Relaxed structures: Pt

Films of Pt with (001) faces were cut to different thicknesses. Each has the bulk's composition, and bare surfaces. The in-plane lattice was held at the bulk's, and all atoms relaxed.

The (001) surface of Pt (Fm-3m), 3.9 Å film, relaxed in LDA (GPAW):
2
Lattice="2.749 0 0 0 2.749 0 0 0 14.9509" pbc="T T F"
Pt 1.374 1.374 6.553
Pt 0 0 8.398

The (001) surface of Pt (Fm-3m), 7.8 Å film, relaxed in LDA (GPAW):
4
Lattice="2.749 0 0 0 2.749 0 0 0 18.8527" pbc="T T F"
Pt 1.374 1.374 6.58
Pt 0 0 8.463
Pt 1.374 1.374 10.39
Pt 0 0 12.273

The (001) surface of Pt (Fm-3m), 11.7 Å film, relaxed in LDA (GPAW):
6
Lattice="2.749 0 0 0 2.749 0 0 0 22.7546" pbc="T T F"
Pt 1.374 1.374 6.574
Pt 0 0 8.463
Pt 1.374 1.374 10.406
Pt 0 0 12.348
Pt 1.374 1.374 14.291
Pt 0 0 16.18

The (001) surface of Pt (Fm-3m), 15.6 Å film, relaxed in LDA (GPAW):
8
Lattice="2.749 0 0 0 2.749 0 0 0 26.6564" pbc="T T F"
Pt 1.374 1.374 6.58
Pt 0 0 8.467
Pt 1.374 1.374 10.407
Pt 0 0 12.353
Pt 1.374 1.374 14.304
Pt 0 0 16.249
Pt 1.374 1.374 18.189
Pt 0 0 20.076
